Ti2ZrSSe5 (P3m1)

This crystal was modelled from Hf2ZrSSe5 (P3m1; itself made from HfSe2 by substitution) by replacing Hf by Ti.

The geometry is from PBE+D3(BJ) (420 eV cutoff) under symmetry constraints.

Computing times, on virtual CPUs of a shared Intel Xeon (Granite Rapids) server
Method | k-points | One run
PBE+D3(BJ) | 10×10×2 | 88 s on 1 CPU
One run is the wall time to compute the 9-atom cell from scratch, at fixed geometry with those k-points, plus any analysis of its bands, orbitals and charges, which differs between methods.

The density of states is a broadened average over interpolated bands, and can be 20% or more from the value at the Fermi level itself. The formation energy's elemental references include the S8 molecule.

{"space_group": "P3m1 (No. 156)", "abc_angstrom": [3.556, 3.556, 17.552], "angles": [90, 90, 120], "sites": [["S", "1b", 0.3333, 0.6667, 0.0901], ["Se", "1b", 0.3333, 0.6667, 0.7512], ["Se", "1c", 0.6667, 0.3333, 0.909], ["Se", "1b", 0.3333, 0.6667, 0.4206], ["Se", "1c", 0.6667, 0.3333, 0.5778], ["Se", "1c", 0.6667, 0.3333, 0.2472], ["Zr", "1a", 0, 0, 0.0059], ["Ti", "1a", 0, 0, 0.6646], ["Ti", "1a", 0, 0, 0.3337]]}

Property | PBE+D3(BJ)
Formation energy (eV/atom) | −1.240
Volume per atom (Å³) | 21.36
Density of states at E_F (states/eV per atom) | 0.24

It has no band gap in PBE+D3(BJ), and the states at the Fermi level are mainly Ti d and Se p.